Relaxed structures: AuIn4

Films of AuIn4 with (100) faces were cut to different thicknesses. Each has the bulk's composition, and bare surfaces. Indices refer to the conventional cell of the ordered crystal (C2/m). The in-plane lattice was held at the bulk's, and all atoms relaxed.

AuIn4 (C2/m), relaxed in PBEsol (GPAW):
{"group": "C2/m", "cell": {"a": 6.152, "b": 3.552, "c": 11.07, "beta": 100.13}, "sites": [["Au", "2b", 0, 0.5, 0], ["In", "4i", 0.1107, 0, 0.8247], ["In", "4i", 0.2023, 0.5, 0.6073]]}

The (100) surface of AuIn4 (C2/m), 6.0 Å film, relaxed in PBEsol (GPAW):
10
Lattice="11.0714 0 0 0 3.5518 0 0 0 18.4638" pbc="T T F"
In 7.457 0 6.888
In 9.868 1.776 7.196
Au 0.671 0 8.046
In 2.805 1.776 8.092
In 5.114 0 8.761
In 7.572 1.776 9.703
In 9.881 0 10.372
Au 0.942 1.776 10.417
In 2.817 0 11.268
In 5.229 1.776 11.576

The (100) surface of AuIn4 (C2/m), 9.1 Å film, relaxed in PBEsol (GPAW):
15
Lattice="11.0714 0 0 0 3.5518 0 0 0 21.4866" pbc="T T F"
In 6.976 0 6.716
In 9.53 1.776 7.22
Au 0.491 0 7.694
In 2.52 1.776 8.287
In 4.996 0 8.953
In 7.566 1.776 9.61
In 10.123 0 10.142
Au 1.076 1.776 10.743
In 3.1 0 11.345
In 5.657 1.776 11.876
In 8.228 0 12.534
In 10.703 1.776 13.2
Au 1.661 0 13.793
In 3.693 1.776 14.266
In 6.247 0 14.771

The (100) surface of AuIn4 (C2/m), 12.1 Å film, relaxed in PBEsol (GPAW):
20
Lattice="11.0714 0 0 0 3.5518 0 0 0 24.5095" pbc="T T F"
In 6.985 0 6.505
In 9.455 1.776 7.151
Au 0.426 0 7.62
In 2.387 1.776 8.423
In 4.99 0 8.76
In 7.522 1.776 9.541
In 10.189 0 10.145
Au 1.109 1.776 10.981
In 3.263 0 11.26
In 5.657 1.776 11.983
In 8.104 0 12.526
In 10.498 1.776 13.249
Au 1.581 0 13.529
In 3.572 1.776 14.364
In 6.239 0 14.969
In 8.771 1.776 15.75
In 0.303 0 16.086
Au 2.264 1.776 16.889
In 4.306 0 17.358
In 6.776 1.776 18.004
